Computed properties of Sr3Ca3Sn2O (P-3m1)

Sr3Ca3Sn2O was built from Ca6Sn2O (P-3m1) by making a 2 + 2 superlattice of Ca and Sr (0001) planes (on the ordered crystal's own axes).

We optimised the atoms and lattice with plane-wave PBEsol in our DFT code, keeping the symmetry. For comparison we relaxed it with the machine-learned potential MACE-MPA-0 and r2SCAN (VASP).

Computing times, on virtual CPUs of a shared AMD EPYC server
Method | k-points | One run
PBEsol (our DFT code) | 6×6×3 | 80 s on 1 CPU
r2SCAN (VASP) | 6×6×3 | not given
MACE-MPA-0 | n/a | under 1 s on 1 CPU
One run is the wall time to compute the 18-atom cell from scratch, at fixed geometry with those k-points, plus any analysis of its bands, orbitals and charges, which differs between methods.

The density of states is a broadened average over interpolated bands, and can be 20% or more from the value at the Fermi level itself. A review of the runs doubts the density of states, as the average over energy may be far from the value at the Fermi level itself, and can even change the other way.

data_Sr3Ca3Sn2O
_symmetry_space_group_name_H-M 'P-3m1'
_symmetry_Int_Tables_number 164
_cell_length_a 7.086
_cell_length_b 7.086
_cell_length_c 11.67
_cell_angle_alpha 90
_cell_angle_beta 90
_cell_angle_gamma 120
loop_
_atom_site_label
_atom_site_fract_x
_atom_site_fract_y
_atom_site_fract_z
O1 0 0 0.2608
Sr1 0.1665 0.3331 0.1342
Ca1 0.3258 0.1629 0.3756
Sn1 0.6667 0.3333 0.135
Sn2 0.3333 0.6667 0.3836

At 0 K, PBEsol finds no imaginary vibration at the zone centre.

Property | PBEsol | MACE-MPA-0 | r2SCAN
Formation energy (eV/atom) | −1.058 | −1.032 | −1.139
Volume per atom (Å³) | 28.19 | 29.20 | 29.24
Bulk modulus (GPa) | 35 | 32 | n/a
Density of states within 0.4 eV of E_F (states/eV per atom) | 0.33 | n/a | n/a
Shear modulus (GPa) | 22 | 21 | n/a
Debye temperature from elasticity (K) | 252 | 247 | n/a

It has no band gap in PBEsol.